Orthorhombic Rb3NiPb4 from first principles

The starting structure is that of Rb3AuPb4 (Pmmn), with Au replaced by Ni.

Method
VASP relaxed the atoms and the lattice in PBE, with PBE PAW potentials (Ni_pv, Rb_sv, Pb_d), a 520 eV cutoff, Gaussian smearing of 0.1 eV and 4×2×4 k-points along the computed cell's own vectors. The spins are collinear and spin–orbit coupling is left out, so no moment has an orbital part. An atom's moment is the part within a sphere round it, so the atoms' moments needn't add up to the cell's.

Computing times, on virtual CPUs of a shared server
Method | k-points | Work | Runs | Total CPU time
PBE (VASP) | 4×2×4 | 1 cell of 16 atoms, relaxed | 5 | 7.4 h
A total includes any relaxation, mostly from another method's geometry, and further runs for band edges, spin states, other properties or references, whose cells and meshes can differ.

The atoms moved far, or the cell changed much in shape, as it relaxed. So its bonds may not be those of the starting structure. The PBE formation energy is against the pure elements, each relaxed by the same method, and has no fitted corrections. In a test on known compounds, such values lay typically 0.05 eV per atom from measured enthalpies, and over 0.18 in one case of ten. It doesn't show whether the crystal is stable against other compounds.

Structure
The crystal is orthorhombic (Pmmn). Its 16-atom cell in extended XYZ format, in Å:
16
Lattice="7.3899 0 0 0 13.9525 0 0 0 6.3842" pbc="T T T"
Ni 0 6.976 5.251
Ni 3.695 0 1.133
Rb 3.695 6.976 6.226
Rb 3.695 10.354 2.184
Rb 0 0 0.158
Rb 0 10.575 4.2
Rb 0 3.378 4.2
Rb 3.695 3.599 2.184
Pb 5.323 0 3.272
Pb 0 8.617 0.954
Pb 5.761 6.976 3.113
Pb 2.066 0 3.272
Pb 3.695 12.312 5.43
Pb 3.695 1.641 5.43
Pb 1.629 6.976 3.113
Pb 0 5.336 0.954

Spin moments in μB, in the same order of atoms:
PBE: 0.00 0.00 0.00 0.00 0.00 0.00 0.00 0.00 0.00 0.00 0.00 0.00 0.00 0.00 0.00 0.00

Results
Property | Method and value
Net spin moment of the 16-atom cell | PBE gives 0.00 μB
Formation energy | PBE gives −0.080 eV/atom
Volume | PBE gives 41.14 Å³ per atom

In PBE the state given has no atom with a moment of 0.1 μB or more, and no gap or one of under 0.1 eV. Its spins started with sizes of 1.5 μB on Ni. The crystal was first relaxed from a start with parallel spins, and one other pattern of signs was then tried at that geometry. That ended with much the same moments as the first. An order that wasn't tried may lie lower. The relaxation kept the symmetry of the atoms and their starting spins. Any distortions of under 0.02 Å were then averaged out.